Relaxed structures: YAgSe2

In YAgSe2, every Se atom was replaced by S or Te. Each began in the structure of YAgSe2, and the atoms and the lattice relaxed within its symmetry.

YAgSe2 (P-3m1), relaxed in r2SCAN (our DFT code):
{"group": "P-3m1", "cell": {"a": 4.076, "c": 6.703}, "sites": [["Ag", "1a", 0, 0, 0], ["Se", "2d", "1/3", "2/3", 0.2543], ["Y", "1b", 0, 0, 0.5]]}

YAgS2 (P-3m1), unstable to distortion according to a learned potential, relaxed in PBEsol (our DFT code):
{"group": "P-3m1", "cell": {"a": 3.855, "c": 6.359}, "sites": [["Ag", "1a", 0, 0, 0], ["S", "2d", "1/3", "2/3", 0.2536], ["Y", "1b", 0, 0, 0.5]]}

YAgS2 (P-3m1), unstable to distortion according to a learned potential, relaxed in LDA (GPAW):
{"group": "P-3m1", "cell": {"a": 3.814, "c": 6.265}, "sites": [["Ag", "1a", 0, 0, 0], ["S", "2d", "1/3", "2/3", 0.251], ["Y", "1b", 0, 0, 0.5]]}

YAgS2 (P-3m1), unstable to distortion according to a learned potential, relaxed in HSE06 (our DFT code):
{"group": "P-3m1", "cell": {"a": 3.913, "c": 6.552}, "sites": [["Ag", "1a", 0, 0, 0], ["S", "2d", "1/3", "2/3", 0.2634], ["Y", "1b", 0, 0, 0.5]]}

YAgTe2 (P-3m1), relaxed in LDA (GPAW):
{"group": "P-3m1", "cell": {"a": 4.23, "c": 6.767}, "sites": [["Ag", "1a", 0, 0, 0], ["Te", "2d", "1/3", "2/3", 0.2365], ["Y", "1b", 0, 0, 0.5]]}

YAgTe2 (P-3m1), relaxed in r2SCAN+D3(BJ)-ATM (our DFT code):
{"group": "P-3m1", "cell": {"a": 4.333, "c": 6.995}, "sites": [["Ag", "1a", 0, 0, 0], ["Te", "2d", "1/3", "2/3", 0.2434], ["Y", "1b", 0, 0, 0.5]]}

YAgS2 (P-3m1), held on the lattice of YAgSe2, relaxed in r2SCAN (our DFT code):
{"group": "P-3m1", "cell": {"a": 4.076, "c": 6.703}, "sites": [["Ag", "1a", 0, 0, 0], ["S", "2d", "1/3", "2/3", 0.2704], ["Y", "1b", 0, 0, 0.5]]}

YAgS2 (P-3m1), held on the lattice of YAgSe2, relaxed in PBEsol (our DFT code):
{"group": "P-3m1", "cell": {"a": 4.019, "c": 6.549}, "sites": [["Ag", "1a", 0, 0, 0], ["S", "2d", "1/3", "2/3", 0.2635], ["Y", "1b", 0, 0, 0.5]]}

YAgS2 (P-3m1), held on the lattice of YAgSe2, relaxed in LDA (GPAW):
{"group": "P-3m1", "cell": {"a": 3.976, "c": 6.451}, "sites": [["Ag", "1a", 0, 0, 0], ["S", "2d", "1/3", "2/3", 0.26], ["Y", "1b", 0, 0, 0.5]]}

YAgS2 (P-3m1), held on the lattice of YAgSe2, relaxed in HSE06 (our DFT code):
{"group": "P-3m1", "cell": {"a": 4.074, "c": 6.746}, "sites": [["Ag", "1a", 0, 0, 0], ["S", "2d", "1/3", "2/3", 0.2739], ["Y", "1b", 0, 0, 0.5]]}
